Relaxed structures: SnGeSi14

One point defect at a time was put into SnGeSi14: Si vacancy (site 7 of 14); Si vacancy (site 9 of 14); Si vacancy (site 14 of 14). The perfect cell has 48 atoms. Its lattice was held, and the atoms relaxed.

SnGeSi14 (R3m), relaxed in r2SCAN:
{"group": "R3m", "cell": {"a": 3.906, "c": 76.702}, "sites": [["Ge", "3a", 0, 0, 0.5296], ["Si", "3a", 0, 0, 0.0329], ["Si", "3a", 0, 0, 0.0636], ["Si", "3a", 0, 0, 0.1551], ["Si", "3a", 0, 0, 0.1857], ["Si", "3a", 0, 0, 0.3156], ["Si", "3a", 0, 0, 0.4069], ["Si", "3a", 0, 0, 0.4377], ["Si", "3a", 0, 0, 0.561], ["Si", "3a", 0, 0, 0.6588], ["Si", "3a", 0, 0, 0.6896], ["Si", "3a", 0, 0, 0.781], ["Si", "3a", 0, 0, 0.8118], ["Si", "3a", 0, 0, 0.9042], ["Si", "3a", 0, 0, 0.9347], ["Sn", "3a", 0, 0, 0.2818]]}

SnGeSi14 (started in R3m), relaxed in PBEsol (doubtful: it relaxed to a cell whose proportions differ from the given one's by over 8%):
{"group": "Cm", "cell": {"a": 6.745, "b": 3.894, "c": 25.625, "beta": 95.03}, "sites": [["Ge", "2a", 0.0295, 0.5, 0.5883], ["Si", "2a", 0.0329, 0, 0.099], ["Si", "2a", 0.0609, 0.5, 0.6825], ["Si", "2a", 0.0638, 0, 0.1912], ["Si", "2a", 0.1549, 0, 0.4645], ["Si", "2a", 0.159, 0.5, 0.9773], ["Si", "2a", 0.1855, 0, 0.5565], ["Si", "2a", 0.1898, 0.5, 0.0695], ["Si", "2a", 0.2808, 0.5, 0.3425], ["Si", "2a", 0.3117, 0.5, 0.4347], ["Si", "2a", 0.3159, 0, 0.9478], ["Si", "2a", 0.4041, 0.5, 0.7122], ["Si", "2a", 0.4068, 0, 0.2207], ["Si", "2a", 0.4346, 0.5, 0.8038], ["Si", "2a", 0.4377, 0, 0.3129], ["Sn", "2a", 0.2822, 0, 0.8466]]}

SnGeSi14 (R3m), relaxed in r2SCAN+rVV10:
{"group": "R3m", "cell": {"a": 3.897, "c": 76.574}, "sites": [["Ge", "3a", 0, 0, 0.5296], ["Si", "3a", 0, 0, 0.0329], ["Si", "3a", 0, 0, 0.0637], ["Si", "3a", 0, 0, 0.155], ["Si", "3a", 0, 0, 0.1857], ["Si", "3a", 0, 0, 0.3156], ["Si", "3a", 0, 0, 0.4069], ["Si", "3a", 0, 0, 0.4377], ["Si", "3a", 0, 0, 0.5609], ["Si", "3a", 0, 0, 0.6588], ["Si", "3a", 0, 0, 0.6896], ["Si", "3a", 0, 0, 0.781], ["Si", "3a", 0, 0, 0.8117], ["Si", "3a", 0, 0, 0.9042], ["Si", "3a", 0, 0, 0.9347], ["Sn", "3a", 0, 0, 0.2819]]}

A neutral Si vacancy (site 7 of 14) in SnGeSi14 (R3m), 48-atom cell, relaxed in r2SCAN:
47
Lattice="-5.8585 -3.3824 0 5.8585 -3.3824 0 1.9528 1.1275 25.5674" pbc="T T T"
Si -3.905 -2.254 1.816
Si 0.002 -2.254 1.839
Si 3.906 -2.255 1.816
Si -1.96 -3.387 2.609
Si 1.962 -3.387 2.61
Si 5.859 -3.372 2.61
Si -1.966 -3.39 4.992
Si 1.97 -3.39 4.993
Si 5.86 -3.364 4.993
Si 0.002 -4.471 5.779
Si -1.918 -1.146 5.779
Si 1.922 -1.145 5.777
Si 0.002 -4.442 8.165
Si -1.893 -1.159 8.165
Si 1.899 -1.159 8.163
Si -3.903 -2.254 8.793
Si 3.908 -2.253 8.793
Si 0.004 -2.252 9.265
Si -3.906 -2.256 11.118
Si 3.904 -2.255 11.118
Si -1.855 -3.326 11.7
Si 1.853 -3.327 11.696
Si -0.002 -0.115 11.696
Si -1.918 -3.363 14.066
Si 1.913 -3.362 14.064
Si -0.002 -0.045 14.064
Ge -0.002 -4.526 14.916
Ge 3.891 -4.504 14.916
Ge 1.963 -1.122 14.917
Si -0.001 -4.52 17.349
Si 3.896 -4.506 17.349
Si 1.959 -1.124 17.351
Si -3.907 -2.255 18.14
Si -0.002 -2.256 18.117
Si 3.905 -2.256 18.14
Si 1.952 -5.637 20.501
Si -0.002 -2.256 20.484
Si 3.906 -2.256 20.501
Sn -1.951 -3.382 21.603
Sn 1.948 -3.379 21.603
Sn 0.001 -0.006 21.603
Si -1.953 -3.383 24.226
Si 1.952 -3.38 24.226
Si 0.002 -0.002 24.226
Si 0 -4.51 25.002
Si -1.953 -1.127 25.002
Si 1.954 -1.127 25.017

A neutral Si vacancy (site 7 of 14) in SnGeSi14 (R3m), 48-atom cell, relaxed in PBEsol (doubtful: it relaxed to a cell whose proportions differ from the given one's by over 8%):
47
Lattice="-5.8416 -3.3727 0 5.8416 -3.3727 0 1.9472 1.1242 25.5267" pbc="T T T"
Si 1.946 -5.621 1.831
Si 3.894 -2.25 1.831
Si 0.001 -2.248 1.869
Si -1.96 -3.38 2.638
Si 1.96 -3.38 2.641
Si 5.842 -3.358 2.641
Si -1.971 -3.386 5.028
Si 1.971 -3.386 5.03
Si 5.842 -3.345 5.03
Si 0 -4.44 5.83
Si -1.898 -1.153 5.83
Si 1.898 -1.153 5.83
Si 0.001 -4.357 8.222
Si -1.826 -1.194 8.222
Si 1.826 -1.194 8.222
Si -3.894 -2.248 8.762
Si 3.895 -2.248 8.762
Si 0.001 -2.248 9.705
Si -3.895 -2.249 11.076
Si 3.894 -2.249 11.076
Si -1.79 -3.282 11.583
Si 1.789 -3.282 11.582
Si -0.001 -0.182 11.582
Si -1.895 -3.342 13.963
Si 1.894 -3.342 13.962
Si 0 -0.061 13.962
Ge 0 -4.525 14.829
Ge 3.87 -4.483 14.829
Ge 1.971 -1.111 14.831
Si 0 -4.513 17.27
Si 3.88 -4.489 17.27
Si 1.961 -1.116 17.272
Si -0.001 -2.249 18.033
Si 1.947 -5.62 18.078
Si 3.895 -2.249 18.078
Si 1.947 -5.619 20.444
Si -0.002 -2.25 20.409
Si 3.896 -2.25 20.444
Sn -1.943 -3.37 21.56
Sn 1.94 -3.366 21.56
Sn 0.002 -0.01 21.56
Si -1.948 -3.373 24.189
Si 1.945 -3.368 24.189
Si 0.003 -0.004 24.189
Si 0 -4.498 24.972
Si 3.893 -4.496 24.972
Si 1.949 -1.123 24.996

A neutral Si vacancy (site 7 of 14) in SnGeSi14 (R3m), 48-atom cell, relaxed in r2SCAN+rVV10:
47
Lattice="-5.8457 -3.375 0 5.8457 -3.375 0 1.9486 1.125 25.5246" pbc="T T T"
Si 3.898 -2.25 1.816
Si -3.897 -2.249 1.816
Si 0.002 -2.249 1.843
Si -1.957 -3.38 2.612
Si 1.959 -3.38 2.614
Si 5.846 -3.363 2.614
Si -1.965 -3.384 4.994
Si 1.968 -3.385 4.995
Si 5.847 -3.354 4.995
Si 0.001 -4.456 5.784
Si -1.91 -1.146 5.784
Si 1.912 -1.146 5.783
Si 0.002 -4.418 8.169
Si -1.877 -1.164 8.169
Si 1.881 -1.164 8.168
Si -3.895 -2.249 8.776
Si 3.899 -2.249 8.776
Si 0.005 -2.247 9.341
Si -3.897 -2.251 11.096
Si 3.896 -2.25 11.096
Si -1.832 -3.308 11.659
Si 1.83 -3.308 11.656
Si -0.001 -0.136 11.656
Si -1.909 -3.352 14.026
Si 1.905 -3.352 14.024
Si -0.002 -0.05 14.024
Ge -0.002 -4.52 14.878
Ge 3.879 -4.492 14.878
Ge 1.962 -1.117 14.88
Si -0.001 -4.512 17.307
Si 3.886 -4.495 17.307
Si 1.957 -1.12 17.31
Si -3.898 -2.25 18.102
Si -0.002 -2.251 18.074
Si 3.896 -2.251 18.102
Si -0.002 -2.251 20.439
Si 1.948 -5.624 20.461
Si 3.897 -2.251 20.461
Sn -1.946 -3.374 21.565
Sn 1.943 -3.371 21.565
Sn 0.001 -0.007 21.565
Si -1.949 -3.375 24.184
Si 1.948 -3.372 24.184
Si 0.003 -0.003 24.184
Si 0 -4.501 24.961
Si 3.897 -4.499 24.961
Si 1.95 -1.124 24.978

A neutral Si vacancy (site 9 of 14) in SnGeSi14 (R3m), 48-atom cell, relaxed in r2SCAN:
47
Lattice="-5.8585 -3.3824 0 5.8585 -3.3824 0 1.9528 1.1275 25.5674" pbc="T T T"
Si -3.89 -2.261 1.847
Si 3.895 -2.261 1.845
Si 0.002 -2.238 1.847
Si -1.914 -3.402 2.644
Si 1.92 -3.402 2.642
Si 5.861 -3.339 2.644
Si -1.853 -3.437 5.024
Si 1.855 -3.439 5.02
Si 5.861 -3.268 5.024
Si 3.906 -4.508 5.608
Si 1.955 -1.128 5.608
Si -0.005 -4.513 7.468
Si -1.956 -1.129 7.932
Si 1.95 -1.129 7.932
Si 1.894 -5.606 8.561
Si -0.003 -2.322 8.561
Si 3.959 -2.224 8.563
Si 1.918 -5.619 10.948
Si -0.002 -2.294 10.948
Si 3.937 -2.237 10.95
Si -1.97 -3.374 11.734
Si 1.966 -3.374 11.734
Si -0.001 -0.019 11.734
Si -1.963 -3.378 14.109
Si 1.961 -3.378 14.11
Si -0.001 -0.011 14.109
Ge -0.002 -4.511 14.925
Ge -1.953 -1.128 14.95
Ge 1.952 -1.128 14.95
Si -0.001 -4.51 17.361
Si -1.953 -1.128 17.377
Si 1.953 -1.127 17.377
Si 1.951 -5.635 18.154
Si 0.001 -2.258 18.154
Si 3.906 -2.255 18.154
Si 1.952 -5.632 20.515
Si 0.004 -2.259 20.515
Si 3.904 -2.256 20.515
Sn -1.953 -3.381 21.619
Sn 1.955 -3.381 21.635
Sn 0.001 -0.001 21.619
Si -1.952 -3.381 24.239
Si 0.002 0 24.239
Si 1.955 -3.381 24.263
Si -0.006 -4.513 25.027
Si -1.943 -1.131 25.029
Si 1.954 -1.117 25.029

A neutral Si vacancy (site 9 of 14) in SnGeSi14 (R3m), 48-atom cell, relaxed in PBEsol (doubtful: it relaxed to a cell whose proportions differ from the given one's by over 8%):
47
Lattice="-5.8416 -3.3727 0 5.8416 -3.3727 0 1.9472 1.1242 25.5267" pbc="T T T"
Si -3.869 -2.263 1.918
Si 3.869 -2.263 1.917
Si 0 -2.22 1.918
Si -1.895 -3.403 2.724
Si 1.895 -3.403 2.724
Si 5.842 -3.312 2.724
Si -1.803 -3.455 5.118
Si 1.804 -3.456 5.118
Si 5.842 -3.207 5.118
Si -1.947 -1.124 5.633
Si 1.948 -1.124 5.633
Si 0 -4.497 6.812
Si -1.948 -1.124 7.944
Si 1.947 -1.125 7.944
Si 1.808 -5.542 8.466
Si -0.001 -2.408 8.466
Si 4.033 -2.169 8.466
Si 1.895 -5.591 10.86
Si 0 -2.309 10.86
Si 3.946 -2.218 10.86
Si -1.972 -3.358 11.664
Si 1.972 -3.358 11.666
Si 0 -0.029 11.664
Si -1.962 -3.364 14.048
Si 0 -0.018 14.048
Si 1.962 -3.364 14.05
Ge -0.001 -4.498 14.867
Ge -1.946 -1.125 14.912
Ge 1.947 -1.123 14.912
Si -0.002 -4.498 17.32
Si -1.946 -1.125 17.347
Si 1.947 -1.123 17.347
Si 1.944 -5.616 18.131
Si 0.003 -2.254 18.131
Si 3.895 -2.248 18.131
Si 1.944 -5.611 20.501
Si 0.007 -2.256 20.501
Si 3.89 -2.251 20.502
Sn -1.949 -3.371 21.619
Sn 0 -0.002 21.619
Sn 1.949 -3.372 21.652
Si -1.948 -3.372 24.245
Si 0 -0.001 24.245
Si 1.948 -3.372 24.292
Si -0.015 -4.505 25.051
Si -1.932 -1.133 25.053
Si 1.947 -1.107 25.053

A neutral Si vacancy (site 9 of 14) in SnGeSi14 (R3m), 48-atom cell, relaxed in r2SCAN+rVV10:
47
Lattice="-5.8457 -3.375 0 5.8457 -3.375 0 1.9486 1.125 25.5246" pbc="T T T"
Si -3.879 -2.258 1.858
Si 3.883 -2.258 1.856
Si 0.002 -2.23 1.858
Si -1.906 -3.398 2.657
Si 1.91 -3.397 2.656
Si 5.847 -3.326 2.657
Si -1.832 -3.443 5.039
Si 1.83 -3.444 5.036
Si 5.846 -3.24 5.039
Si 3.896 -4.5 5.604
Si 1.948 -1.126 5.604
Si -0.009 -4.505 7.36
Si -1.95 -1.126 7.922
Si 1.947 -1.126 7.922
Si 1.878 -5.586 8.53
Si -0.002 -2.331 8.53
Si 3.965 -2.211 8.53
Si 1.911 -5.603 10.916
Si 0 -2.294 10.916
Si 3.935 -2.228 10.916
Si -1.967 -3.364 11.704
Si 1.967 -3.364 11.704
Si 0 -0.021 11.704
Si -1.96 -3.369 14.078
Si 1.959 -3.369 14.079
Si 0 -0.013 14.078
Ge -0.001 -4.501 14.891
Ge -1.948 -1.125 14.922
Ge 1.948 -1.125 14.922
Si -0.001 -4.501 17.327
Si -1.948 -1.126 17.345
Si 1.948 -1.124 17.345
Si 1.946 -5.622 18.123
Si 0.001 -2.253 18.123
Si 3.898 -2.25 18.123
Si 1.947 -5.619 20.483
Si 0.005 -2.255 20.483
Si 3.895 -2.251 20.483
Sn -1.95 -3.374 21.589
Sn 1.951 -3.374 21.61
Sn 0 -0.001 21.589
Si -1.948 -3.374 24.204
Si 1.951 -3.374 24.234
Si 0.001 0 24.204
Si -0.008 -4.505 24.996
Si -1.937 -1.13 24.998
Si 1.95 -1.113 24.998

A neutral Si vacancy (site 14 of 14) in SnGeSi14 (R3m), 48-atom cell, relaxed in r2SCAN:
47
Lattice="-5.8585 -3.3824 0 5.8585 -3.3824 0 1.9528 1.1275 25.5674" pbc="T T T"
Si -3.913 -2.259 1.634
Si -0.017 -2.258 1.62
Si 3.895 -2.268 1.62
Si -1.962 -3.392 2.403
Si 1.94 -3.386 2.403
Si -0.011 -0.006 2.406
Si -1.959 -3.387 4.783
Si 1.945 -3.385 4.783
Si -0.009 -0.005 4.786
Si -0.006 -4.513 5.565
Si -1.961 -1.132 5.566
Si 1.947 -1.131 5.565
Si -0.002 -4.51 7.943
Si -1.957 -1.13 7.944
Si 1.951 -1.129 7.943
Si -3.91 -2.258 8.725
Si -0.002 -2.253 8.725
Si 3.906 -2.257 8.725
Si -3.907 -2.255 11.104
Si 3.912 -2.255 11.104
Si 0.003 -2.249 11.104
Si -1.95 -3.38 11.875
Si 1.956 -3.381 11.875
Si 0.003 0.002 11.904
Si -1.946 -3.377 14.242
Si 1.961 -3.379 14.242
Si 0.007 0.004 14.288
Ge 0.006 -4.484 15.079
Ge -1.962 -1.133 15.083
Ge 1.978 -1.135 15.079
Si 0.013 -4.479 17.508
Si -1.955 -1.129 17.514
Si 1.986 -1.132 17.508
Si -3.938 -2.273 18.284
Si 3.968 -2.272 18.3
Si 0.016 -2.192 18.3
Si 4.516 -2.565 20.649
Si 0.037 -1.572 20.649
Si 1.358 0.784 20.612
Sn -1.952 -3.359 21.425
Sn 1.973 -3.393 21.425
Sn -0.027 -0.016 23.722
Si -1.969 -3.385 24.054
Si 1.943 -3.395 24.054
Si -0.016 -4.413 24.809
Si -2.06 -1.189 24.832
Si 2.029 -1.189 24.809

A neutral Si vacancy (site 14 of 14) in SnGeSi14 (R3m), 48-atom cell, relaxed in PBEsol:
47
Lattice="-5.8416 -3.3727 0 5.8416 -3.3727 0 1.9472 1.1242 25.5267" pbc="T T T"
Si 3.892 -2.259 1.61
Si -3.891 -2.246 1.611
Si -0.011 -2.246 1.61
Si -1.95 -3.379 2.395
Si 1.94 -3.372 2.395
Si 0 0 2.398
Si -1.949 -3.374 4.772
Si 1.945 -3.374 4.772
Si -0.002 -0.001 4.775
Si -0.002 -4.497 5.556
Si -1.95 -1.126 5.557
Si 1.946 -1.126 5.556
Si -0.001 -4.496 7.932
Si -1.949 -1.125 7.932
Si 1.948 -1.125 7.932
Si -3.898 -2.251 8.714
Si 3.896 -2.25 8.715
Si -0.001 -2.246 8.715
Si -3.898 -2.25 11.09
Si 3.9 -2.251 11.09
Si 0.001 -2.243 11.09
Si -1.946 -3.372 11.86
Si 1.948 -3.372 11.86
Si 0.001 0.001 11.894
Si -1.946 -3.372 14.224
Si 1.949 -3.372 14.224
Si 0.002 0.001 14.276
Ge 0.001 -4.474 15.071
Ge -1.964 -1.134 15.07
Ge 1.967 -1.134 15.071
Si 0.003 -4.476 17.5
Si -1.959 -1.131 17.498
Si 1.967 -1.132 17.5
Si -3.933 -2.27 18.287
Si 3.94 -2.272 18.29
Si 0.003 -2.198 18.29
Si 4.514 -2.603 20.623
Si 0.002 -1.534 20.623
Si 1.339 0.773 20.617
Sn -1.943 -3.371 21.38
Sn 1.951 -3.37 21.38
Sn -0.004 -0.003 23.521
Si -1.95 -3.374 24.01
Si 1.945 -3.375 24.01
Si -0.003 -4.436 24.767
Si -2.006 -1.158 24.769
Si 1.999 -1.157 24.767

A neutral Si vacancy (site 14 of 14) in SnGeSi14 (R3m), 48-atom cell, relaxed in r2SCAN+rVV10:
47
Lattice="-5.8457 -3.375 0 5.8457 -3.375 0 1.9486 1.125 25.5246" pbc="T T T"
Si -3.899 -2.251 1.624
Si -0.016 -2.251 1.61
Si 3.889 -2.263 1.61
Si -1.955 -3.384 2.393
Si 1.937 -3.376 2.393
Si -0.007 -0.004 2.395
Si -1.953 -3.379 4.771
Si 1.943 -3.377 4.771
Si -0.007 -0.004 4.773
Si -0.005 -4.503 5.553
Si -1.955 -1.129 5.553
Si 1.944 -1.128 5.553
Si -0.002 -4.5 7.929
Si -1.952 -1.127 7.929
Si 1.948 -1.127 7.929
Si -3.901 -2.253 8.711
Si 3.898 -2.252 8.711
Si -0.001 -2.248 8.711
Si -3.899 -2.251 11.087
Si 3.903 -2.251 11.087
Si 0.002 -2.245 11.087
Si -1.946 -3.373 11.858
Si 1.952 -3.374 11.858
Si 0.003 0.001 11.889
Si -1.944 -3.37 14.222
Si 1.955 -3.373 14.222
Si 0.005 0.003 14.27
Ge 0.005 -4.475 15.059
Ge -1.96 -1.131 15.066
Ge 1.972 -1.133 15.059
Si 0.009 -4.472 17.483
Si -1.955 -1.128 17.493
Si 1.978 -1.131 17.483
Si -3.934 -2.271 18.265
Si 3.955 -2.267 18.276
Si 0.014 -2.192 18.276
Si 4.501 -2.549 20.622
Si 0.043 -1.577 20.622
Si 1.337 0.772 20.592
Sn 1.97 -3.392 21.393
Sn -1.953 -3.348 21.393
Sn -0.021 -0.012 23.641
Si -1.961 -3.374 24.014
Si 1.943 -3.386 24.014
Si -0.011 -4.411 24.759
Si -2.041 -1.179 24.782
Si 2.02 -1.179 24.759
